Relaxed structures: ZrGa3

Films of ZrGa3 with (100) faces were cut to different thicknesses. Each has the bulk's composition, and bare surfaces. The in-plane lattice was held at the bulk's, and all atoms relaxed.

The (100) surface of ZrGa3 (I4/mmm), 6.0 Å film, relaxed in PBE:
24
Lattice="17.5725 -0.0001 0 0 3.9902 0 0 0 16.9917" pbc="T T F"
Ga 14.349 1.995 5.935
Ga 12.724 0 5.975
Ga 8.602 0 6.268
Ga 0.59 0 6.408
Zr 10.711 1.995 6.429
Zr 6.56 1.995 6.727
Ga 4.355 0 6.765
Ga 2.448 1.995 6.992
Zr 15.555 0 7.663
Ga 13.118 1.995 8.228
Ga 10.829 0 8.351
Ga 0 1.995 8.496
Ga 8.786 1.995 8.496
Ga 6.743 0 8.641
Ga 4.454 1.995 8.763
Zr 2.018 0 9.329
Ga 15.125 1.995 10
Ga 13.218 0 10.227
Zr 11.013 1.995 10.264
Ga 16.982 0 10.584
Zr 6.862 1.995 10.562
Ga 8.97 0 10.724
Ga 4.849 0 11.017
Ga 3.224 1.995 11.057
